Sc3Y2Al3N8 (Cm)

This crystal was modelled from Sc3In2Al3N8 (Cm; itself made from ScN by substitution) by replacing In by Y.

How was it computed?
Structure relaxed by r2SCAN in the program VASP. Also run on that structure: the hybrid B3LYP (VASP). Relaxed separately: PBE (VASP).

Computing times, on virtual CPUs of a shared server
Method | k-points | One run
r2SCAN (VASP) | 7×7×4 | not given
r2SCAN (GPAW) | 7×7×4 | 19 min on 8 CPUs
PBE (VASP) | 7×7×4 | not given
SCAN (VASP) | 7×7×4 | not given
B3LYP (VASP) | 4×4×2 | not given
One run is the wall time to compute the 16-atom cell from scratch, at fixed geometry with those k-points, plus any analysis of its bands, orbitals and charges, which differs between methods.

A machine-learned potential finds that this structure, once disturbed, distorts and gains at least 10 meV per atom.

What does the calculation predict?
Property | r2SCAN | B3LYP | PBE
Band gap (eV) | 1.28 | 2.39 | 0.94
Formation energy (eV/atom) | −1.682 | n/a | −1.415
Volume per atom (Å³) | 11.46 | n/a | 11.60
Harmonic-mean electron mass (m_e) | 0.490 | n/a | 0.464

In r2SCAN the gap is indirect; the valence edge is mainly N p; the conduction edge is mainly Sc d and Y d.

What is known of its stability?
At 0 K, the machine-learned potential MACE-MPA-0 finds it unstable, with imaginary vibration at the zone centre (down to 226i cm⁻¹).

Where are the atoms?
The crystal is monoclinic, Cm (No. 8), with a = 9.935 Å, b = 4.529 Å, c = 9.354 Å, β = 119.4°. Its sites are N 2a (0.241, 0, 0.113), 2a (0.001, 0, 0.247), 2a (0.778, 0, 0.367), 2a (0.529, 0, 0.502), 2a (0.223, 0, 0.624), 2a (0.976, 0, 0.775), 2a (0.757, 0, 0.879), 2a (0.495, 0, 0.008); Al 2a (0.996, 0, 0.996), 2a (0.006, 0, 0.464), 2a (0.747, 0, 0.659); Sc 2a (0.749, 0, 0.120), 2a (0.508, 0, 0.244), 2a (0.242, 0, 0.878); Y 2a (0.264, 0, 0.377), 2a (0.487, 0, 0.747).